Relaxed structures: SiO2

Shear strain was applied to SiO2 between [100] and [001]. The strain is the decrease of the right angle between them, in hundredths of a radian. Only the atoms relaxed in the strained cells.

SiO2 (P42/mnm), +1.2% shear strain between [100] and [001], relaxed in LDA (VASP):
{"group": "P2_1/c", "cell": {"a": 2.673, "b": 4.163, "c": 4.92, "beta": 122.22}, "sites": [["O", "4e", 0.3061, 0.6945, 0.3054], ["Si", "2a", 0, 0, 0]]}

SiO2 (P42/mnm), +2.4% shear strain between [100] and [001], relaxed in LDA (VASP):
{"group": "P2_1/c", "cell": {"a": 2.673, "b": 4.163, "c": 4.893, "beta": 121.73}, "sites": [["O", "4e", 0.3067, 0.6944, 0.3052], ["Si", "2a", 0, 0, 0]]}

SiO2 (P42/mnm), +3.6% shear strain between [100] and [001], relaxed in LDA (VASP):
{"group": "P2_1/c", "cell": {"a": 2.674, "b": 4.163, "c": 4.866, "beta": 121.24}, "sites": [["O", "4e", 0.3072, 0.6943, 0.3049], ["Si", "2a", 0, 0, 0]]}
